Relaxed structures: TiPtS2Se2

In TiPtS2Se2, every Ti atom was replaced by Sn or Hf. Each began in the structure of TiPtS2Se2, and the atoms and the lattice relaxed within its symmetry.

SnPtS2Se2 (Cm), relaxed in rev-vdW-DF2 (VASP):
{"group": "Cm", "cell": {"a": 12.888, "b": 3.72, "c": 6.431, "beta": 118.99}, "sites": [["Pt", "2a", 0.4972, 0, 0.4973], ["S", "2a", 0.374, 0, 0.068], ["S", "2a", 0.3818, 0.5, 0.5295], ["Se", "2a", 0.1234, 0, 0.473], ["Se", "2a", 0.1307, 0.5, 0.9404], ["Sn", "2a", 0.4929, 0.5, 0.9918]]}

HfPtS2Se2 (Cm), held on the lattice of TiPtS2Se2, relaxed in rev-vdW-DF2 (VASP):
{"group": "Cm", "cell": {"a": 12.671, "b": 3.542, "c": 5.878, "beta": 113.39}, "sites": [["Hf", "2a", 0.4957, 0.5, 0.9561], ["Pt", "2a", 0.493, 0, 0.5183], ["S", "2a", 0.3579, 0.5, 0.5266], ["S", "2a", 0.3845, 0, 0.0752], ["Se", "2a", 0.1201, 0, 0.4608], ["Se", "2a", 0.1488, 0.5, 0.9629]]}
